Computed properties of Zn5CdSiO8 (Immm)

This crystal was built from Cd6SnO8 (Fm-3m) by replacing 83.3% of the Cd by Zn in an ordered pattern, then replacing Sn by Si.

The geometry is from HSE06 (VASP, 520 eV cutoff) under symmetry constraints. Values from r2SCAN (VASP) and the machine-learned potential MACE-MPA-0 follow a separate relaxation.

Computing times, on virtual CPUs of a shared Intel Xeon server
Method | k-points | One run
HSE06 (VASP) | 2×2×2 | not given
r2SCAN (VASP) | 5×5×5 | not given
TASK (GPAW) | 5×5×5 | 36 min on 8 CPUs
MACE-MPA-0 | n/a | under 1 s on 1 CPU
One run is the wall time to compute the 15-atom cell from scratch, at fixed geometry with those k-points, plus any analysis of its bands, orbitals and charges, which differs between methods. Semilocal runs correct the energies, forces and stresses of HSE06 (VASP) for a coarse k-mesh, and a single run's time leaves them out.

Optical values are for the mean permittivity over polarisations, from direct transitions, broadened by 0.1 eV or more, and lack excitons, local fields and phonons. They have a k-mesh of their own (8×8×8), which can leave them a few per cent off. For HSE06 they come from its own bands, often on a coarser mesh. The onset of absorption is not the band gap. In tests on known crystals, it was typically 23% too low in PBEsol and 8% too low in r2SCAN, but 9% too high with the hybrid HSE06. In tests on transparent crystals, the index at 589 nm was typically 11% too high in PBEsol and 6% too high in r2SCAN, and 3 or 4% off with the hybrid HSE06. The HSE06 k-mesh is coarse, which can put its gap about 0.1 eV off.

Band gap (eV): HSE06 gives 2.43, r2SCAN gives 1.30
Formation energy (eV/atom): HSE06 gives −1.631, r2SCAN gives −1.750, MACE-MPA-0 gives −1.646
Volume per atom (Å³): HSE06 gives 10.62, r2SCAN gives 10.59, MACE-MPA-0 gives 11.03
Onset of strong absorption (10 per μm), in eV: HSE06 gives 4.76, r2SCAN gives 3.81
Reflectance at 589 nm (%): HSE06 gives 9.8, r2SCAN gives 12.5
Refractive index at 589 nm: HSE06 gives 1.91, r2SCAN gives 2.09

In HSE06 the gap is direct; the valence edge is mainly O p; the conduction edge is mainly Zn s and O s. WC in the program Quantum ESPRESSO disagrees on the band gap, giving 0.60 eV. All-electron PBEsol in the program FLEUR disagrees on the band gap, giving 0.66 eV.

At 0 K, MACE-MPA-0 finds no imaginary vibration at the zone centre.

Orthorhombic, Immm (No. 71), with a = 5.974 Å, b = 6.187 Å, c = 8.617 Å
O 4j (1/2, 0, 0.240), 4i (0, 0, 0.214), 8n (0.217, 0.203, 0)
Zn 2b (1/2, 0, 0), 8k (1/4, 1/4, 1/4)
Cd 2d (0, 1/2, 0)
Si 2a (0, 0, 0)

Zn has 6 O at 2.07 to 2.18 Å; Cd has 6 O at 2.24 to 2.25 Å; Si has 6 O at 1.81 to 1.84 Å.